Relaxed structures: Nb3Au2

The outermost plane of Nb on both faces of a (110) film of Nb3Au2 was replaced by Ti, V or Ta. The film has 20 atoms in its cell. They relaxed, at the in-plane lattice that an earlier step gave it.

A (110) film of Nb3Au2, about 10 Å thick, relaxed in PBEsol:
20
Lattice="4.7712 0 0 -2.3856 7.5799 0 0 0 20.1566" pbc="T T F"
Au 2.386 2.999 6.445
Au 0 4.581 6.445
Nb 2.386 0 6.642
Nb 0 1.446 6.593
Nb 2.386 6.134 6.593
Nb 2.386 1.545 8.845
Nb 0 6.035 8.845
Nb 0 0 8.915
Au 0 3.019 8.89
Au 2.386 4.561 8.89
Nb 2.386 0 11.241
Nb 0 1.545 11.312
Au 2.386 3.019 11.267
Au 0 4.561 11.267
Nb 2.386 6.035 11.312
Nb 0 0 13.514
Nb 2.386 1.446 13.563
Nb 0 6.134 13.563
Au 0 2.999 13.712
Au 2.386 4.581 13.712

A (110) film of Nb3Au2, about 10 Å thick, relaxed in r2SCAN:
20
Lattice="4.7712 0 0 -2.3856 7.5799 0 0 0 20.1566" pbc="T T F"
Au 2.386 2.994 6.361
Au 0 4.586 6.361
Nb 0 1.444 6.538
Nb 2.386 6.136 6.538
Nb 2.386 0 6.606
Nb 2.386 1.553 8.823
Nb 0 6.027 8.823
Nb 0 0 8.899
Au 0 3.021 8.868
Au 2.386 4.559 8.868
Nb 2.386 0 11.258
Nb 0 1.553 11.334
Au 2.386 3.021 11.289
Au 0 4.559 11.289
Nb 2.386 6.027 11.334
Nb 0 0 13.55
Nb 2.386 1.444 13.618
Nb 0 6.136 13.618
Au 0 2.994 13.796
Au 2.386 4.586 13.796

A (110) film of Nb3Au2, about 10 Å thick, with Ti for the outermost Nb, spin-polarized, relaxed in PBEsol:
20
Lattice="4.7712 0 0 -2.3856 7.5799 0 0 0 20.2673" pbc="T T F"
Au 2.386 2.922 6.561
Au 0 4.658 6.561
Ti 2.386 0 6.748
Ti 0 1.591 6.672
Ti 2.386 5.989 6.672
Nb 0 0 8.931
Nb 2.386 1.522 8.949
Au 0 3.024 8.928
Au 2.386 4.556 8.928
Nb 0 6.058 8.949
Nb 2.386 0 11.337
Nb 0 1.522 11.318
Au 2.386 3.024 11.339
Au 0 4.556 11.339
Nb 2.386 6.058 11.318
Ti 0 0 13.519
Ti 2.386 1.591 13.596
Ti 0 5.989 13.596
Au 0 2.922 13.706
Au 2.386 4.658 13.706

A (110) film of Nb3Au2, about 10 Å thick, with Ti for the outermost Nb, spin-polarized, relaxed in r2SCAN (doubtful):
20
Lattice="4.7712 0 0 -2.3856 7.5799 0 0 0 20.2673" pbc="T T F"
Au 2.386 2.945 6.482
Au 0 4.635 6.482
Ti 2.386 0 6.645
Ti 0 1.637 6.617
Ti 2.386 5.942 6.617
Nb 0 0 8.895
Nb 2.386 1.544 8.92
Au 0 3.03 8.924
Au 2.386 4.55 8.924
Nb 0 6.036 8.92
Nb 0 1.544 11.347
Au 2.386 3.03 11.343
Au 0 4.55 11.343
Nb 2.386 6.036 11.347
Nb 2.386 0 11.372
Ti 0 0 13.622
Ti 2.386 1.637 13.65
Ti 0 5.942 13.65
Au 0 2.945 13.785
Au 2.386 4.635 13.785

A (110) film of Nb3Au2, about 10 Å thick, with V for the outermost Nb, relaxed in PBEsol:
20
Lattice="4.7712 0 0 -2.3856 7.5799 0 0 0 20.2673" pbc="T T F"
Au 2.386 2.828 6.54
Au 0 4.752 6.54
V 2.386 0 6.932
V 0 1.266 6.851
V 2.386 6.314 6.851
Nb 2.386 1.565 8.919
Au 0 3.028 8.89
Au 2.386 4.552 8.89
Nb 0 6.015 8.919
Nb 0 0 8.991
Nb 2.386 0 11.276
Nb 0 1.565 11.348
Nb 2.386 6.015 11.348
Au 2.386 3.028 11.377
Au 0 4.552 11.377
V 0 0 13.336
V 2.386 1.266 13.416
V 0 6.314 13.416
Au 0 2.828 13.727
Au 2.386 4.752 13.727

A (110) film of Nb3Au2, about 10 Å thick, with V for the outermost Nb, relaxed in r2SCAN:
20
Lattice="4.7712 0 0 -2.3856 7.5799 0 0 0 20.2673" pbc="T T F"
Au 2.386 2.805 6.455
Au 0 4.775 6.455
V 0 1.26 6.811
V 2.386 6.32 6.811
V 2.386 0 6.902
Nb 2.386 1.575 8.891
Au 0 3.029 8.865
Au 2.386 4.551 8.865
Nb 0 6.005 8.891
Nb 0 0 8.979
Nb 2.386 0 11.288
Nb 0 1.575 11.377
Au 2.386 3.029 11.403
Au 0 4.551 11.403
Nb 2.386 6.005 11.377
V 0 0 13.365
V 2.386 1.26 13.456
V 0 6.32 13.456
Au 0 2.805 13.813
Au 2.386 4.775 13.813

A (110) film of Nb3Au2, about 10 Å thick, with Ta for the outermost Nb, relaxed in PBEsol:
20
Lattice="4.7712 0 0 -2.3856 7.5799 0 0 0 20.2673" pbc="T T F"
Au 2.386 2.992 6.474
Au 0 4.588 6.474
Ta 0 1.454 6.638
Ta 2.386 6.125 6.638
Ta 2.386 0 6.714
Nb 2.386 1.556 8.898
Au 0 3.021 8.931
Au 2.386 4.559 8.931
Nb 0 6.024 8.898
Nb 0 0 8.977
Nb 2.386 0 11.291
Au 2.386 3.021 11.336
Au 0 4.559 11.336
Nb 0 1.556 11.37
Nb 2.386 6.024 11.37
Ta 0 0 13.553
Ta 2.386 1.454 13.629
Ta 0 6.125 13.629
Au 0 2.992 13.794
Au 2.386 4.588 13.794

A (110) film of Nb3Au2, about 10 Å thick, with Ta for the outermost Nb, relaxed in r2SCAN:
20
Lattice="4.7712 0 0 -2.3856 7.5799 0 0 0 20.2673" pbc="T T F"
Au 2.386 2.983 6.39
Au 0 4.597 6.39
Ta 0 1.452 6.584
Ta 2.386 6.128 6.584
Ta 2.386 0 6.686
Nb 2.386 1.564 8.876
Au 0 3.022 8.905
Au 2.386 4.558 8.905
Nb 0 6.016 8.876
Nb 0 0 8.96
Nb 2.386 0 11.308
Nb 0 1.564 11.391
Au 2.386 3.022 11.362
Au 0 4.558 11.362
Nb 2.386 6.016 11.391
Ta 0 0 13.582
Ta 2.386 1.452 13.683
Ta 0 6.128 13.683
Au 0 2.983 13.877
Au 2.386 4.597 13.877
